Crystal record: ErCoGe (Pnma)

The starting structure is Materials Project mp-1095692.

Method
VASP relaxed the atoms and the lattice in PBE, with PBE PAW potentials (Co, Ge_d, Er_3), a 520 eV cutoff, Gaussian smearing of 0.1 eV and 4×6×4 k-points along the computed cell's own vectors. The spins are collinear and spin–orbit coupling is left out, so no moment has an orbital part. An atom's moment is the part within a sphere round it, so the atoms' moments needn't add up to the cell's.

Computing times, on virtual CPUs of a shared server
Method | k-points | Work | Runs | Total CPU time
PBE (VASP) | 4×6×4 | 1 cell of 12 atoms, relaxed | 5 | 7.2 h
A total includes any relaxation, mostly from another method's geometry, and further runs for band edges, spin states, other properties or references, whose cells and meshes can differ.

The 4f electrons of Er are frozen in the core, as in Er³⁺, so no computed moment includes theirs. By Hund's rules the free ion has 9 μB, from spin and orbit together, and a crystal's field can lower that. The PBE formation energy is against the pure elements, each relaxed by the same method, and has no fitted corrections. In a test on known compounds, such values lay typically 0.05 eV per atom from measured enthalpies, and over 0.18 in one case of ten. It doesn't show whether the crystal is stable against other compounds.

Structure
The crystal is orthorhombic, Pnma (No. 62), with a = 6.834 Å, b = 4.214 Å, c = 7.136 Å. These and the sites are of the conventional cell, and the computed one has 12 atoms.

Element | Site | Position | Spin moment in PBE, without the 4f electrons of Er (μB)
Co | 4c | 0.1543, 3/4, 0.4344 | 0.00
Ge | 4c | 0.2034, 1/4, 0.6029 | 0.00
Er | 4c | 0.0108, 1/4, 0.1973 | 0.00

Results
Property | Method and value
Net spin moment of the 12-atom cell, without the 4f electrons of Er | PBE gives 0.00 μB
Formation energy | PBE gives −0.676 eV/atom
Volume | PBE gives 17.13 Å³ per atom

In PBE the state given has no atom with a moment of 0.1 μB or more, and no gap or one of under 0.1 eV. Its spins started with sizes of 2.5 μB on Co. The crystal was first relaxed from a start with parallel spins, and two other patterns of signs were then tried at that geometry. Both ended with much the same moments as the first. An order that wasn't tried may lie lower. The relaxation kept the symmetry of the atoms and their starting spins. Any distortions of under 0.02 Å were then averaged out.